Crystal record: Cd2Zn4SOTe4 (C2)

This crystal was derived from CdZn2STe2 (Imm2; itself made from ZnTe by substitution) by replacing 50% of the S by O in an ordered pattern.

We optimised the atoms and lattice with plane-wave r2SCAN in our DFT code, keeping the symmetry. We then ran G0W0@PBE (VASP) on the result. For comparison we relaxed it with PBEsol (our DFT code).

Computing times, on virtual CPUs of a shared AMD EPYC server
Method | k-points | One run
r2SCAN (our DFT code) | 5×5×5 | 3.3 min on 1 CPU
PBEsol (our DFT code) | 5×5×5 | 2.3 min on 1 CPU
SCAN (VASP) | 5×5×5 | not given
TASK (GPAW) | 5×5×5 | not given
DD-PBE0 (VASP) | 3×3×3 | not given
HSE06 (VASP) | 3×3×3 | not given
G0W0@PBE (VASP) | 3×3×3 | not given
evGW0@r2SCAN (VASP) | 2×2×2 | not given
One run is the wall time to compute the 12-atom cell from scratch, at fixed geometry with those k-points, plus any analysis of its bands, orbitals and charges, which differs between methods. One run of DD-PBE0 (VASP) leaves out the run for its permittivity.

The G0W0@PBE gap is rough, as its basis and k-mesh aren't fully converged. Spin-orbit coupling is left out of the properties listed below, though the crystal holds Te. The formation energy's elemental references include the S8 molecule.

The crystal is monoclinic (C2). Its primitive cell in extended XYZ format, in Å:
12
Lattice="-4.1545 4.2381 0 -4.1583 -4.2419 0 2.0792 2.1209 8.6545" pbc="T T T"
O -4.155 2.118 7.038
S 0.001 2.12 7.029
Zn -2.359 2.128 6.08
Zn -5.952 2.109 6.08
Zn -0.038 0.067 2.965
Zn -4.118 -0.069 2.965
Cd -4.115 4.077 8.216
Cd -4.196 0.159 8.216
Te -2.076 4.239 4.534
Te -2.078 -0.001 4.585
Te -4.155 2.118 1.494
Te -4.157 -2.122 1.378

Band gap (eV): r2SCAN gives 0.54, G0W0@PBE gives 0.84, PBEsol gives 0.12
Formation energy (eV/atom): r2SCAN gives −0.649, PBEsol gives −0.491
Volume per atom (Å³): r2SCAN gives 25.42, PBEsol gives 24.84
Bulk modulus (GPa): PBEsol gives 57

In r2SCAN the gap is direct in this ordered cell; the valence edge is mainly Te p. The self-consistent evGW0@r2SCAN in the program VASP gives a band gap of 1.09 eV. TASK in the program GPAW disagrees on the band gap, giving 1.24 eV.

At 0 K, r2SCAN finds no imaginary vibration at the zone centre.